Relaxed structures: Mg

Films of Mg with (10-10) faces were cut to different thicknesses. Each has the bulk's composition, and bare surfaces. The in-plane lattice was held at the bulk's, and all atoms relaxed.

The (10-10) surface of Mg (P63/mmc), 5.5 Å film, relaxed in PBEsol (VASP):
4
Lattice="3.1803 0 0 0 5.1376 0 0 0 16.6723" pbc="T T F"
Mg 1.59 3.853 6.622
Mg 0 1.284 7.27
Mg 0 3.853 9.402
Mg 1.59 1.284 10.05

The (10-10) surface of Mg (P63/mmc), 11.0 Å film, relaxed in PBEsol (VASP):
8
Lattice="3.1803 0 0 0 5.1376 0 0 0 22.1809" pbc="T T F"
Mg 1.59 3.853 6.642
Mg 0 1.284 7.341
Mg 0 3.853 9.371
Mg 1.59 1.284 10.098
Mg 1.59 3.853 12.083
Mg 0 1.284 12.81
Mg 0 3.853 14.84
Mg 1.59 1.284 15.539

The (10-10) surface of Mg (P63/mmc), 16.5 Å film, relaxed in PBEsol (VASP):
12
Lattice="3.1803 0 0 0 5.1376 0 0 0 27.6894" pbc="T T F"
Mg 1.59 3.853 6.629
Mg 0 1.284 7.389
Mg 0 3.853 9.356
Mg 1.59 1.284 10.148
Mg 1.59 3.853 12.07
Mg 0 1.284 12.896
Mg 0 3.853 14.794
Mg 1.59 1.284 15.619
Mg 1.59 3.853 17.542
Mg 0 1.284 18.333
Mg 0 3.853 20.301
Mg 1.59 1.284 21.061

The (10-10) surface of Mg (P63/mmc), 22.0 Å film, relaxed in PBEsol (VASP):
16
Lattice="3.1803 0 0 0 5.1376 0 0 0 33.1979" pbc="T T F"
Mg 1.59 3.853 6.666
Mg 0 1.284 7.417
Mg 0 3.853 9.379
Mg 1.59 1.284 10.187
Mg 1.59 3.853 12.074
Mg 0 1.284 12.928
Mg 0 3.853 14.792
Mg 1.59 1.284 15.666
Mg 1.59 3.853 17.532
Mg 0 1.284 18.406
Mg 0 3.853 20.27
Mg 1.59 1.284 21.124
Mg 1.59 3.853 23.011
Mg 0 1.284 23.819
Mg 0 3.853 25.781
Mg 1.59 1.284 26.532
